Crystal record: ScVTe4 (P-6m2)

This crystal was derived from AlVTe4 (P-6m2; itself made from MoTe2 by substitution) by replacing Al by Sc.

Method
GPAW relaxed the cell in PBE+D3(BJ), with GPAW's PBE PAW data sets, plane waves to 550 eV, Gaussian smearing of 0.1 eV, D3(BJ) dispersion. That geometry also served for r2SCAN (VASP).

Computing times, on virtual CPUs of a shared server
Method | k-points | One run
PBE+D3(BJ) (GPAW) | 11×11×3 | 3.1 min on 4 CPUs
r2SCAN (VASP) | 11×11×3 | not given
One run is the wall time to compute the 6-atom cell from scratch, at fixed geometry with those k-points, plus any analysis of its bands, orbitals and charges, which differs between methods.

The density of states is a broadened average over interpolated bands, and can be 20% or more from the value at the Fermi level itself. The spins were started parallel, and another order may lie lower.

Properties
Property | Method and value
Formation energy (eV/atom) | PBE+D3(BJ) gives −0.515
Spin moment per atom (μB) | PBE+D3(BJ) gives 0.16, r2SCAN gives 0.17
Volume per atom (Å³) | PBE+D3(BJ) gives 25.97
Density of states at E_F (states/eV per atom) | PBE+D3(BJ) gives 0.54, r2SCAN gives 0.41

It has no band gap in PBE+D3(BJ), and the states at the Fermi level are mainly Te p, V d and Sc d.

Structure
The crystal is hexagonal, P-6m2 (No. 187), with a = 3.599 Å, c = 13.888 Å. Its sites are Sc 1b (0, 0, 1/2); V 1e (2/3, 1/3, 0); Te 2i (2/3, 1/3, 0.3546), 2g (0, 0, 0.1243).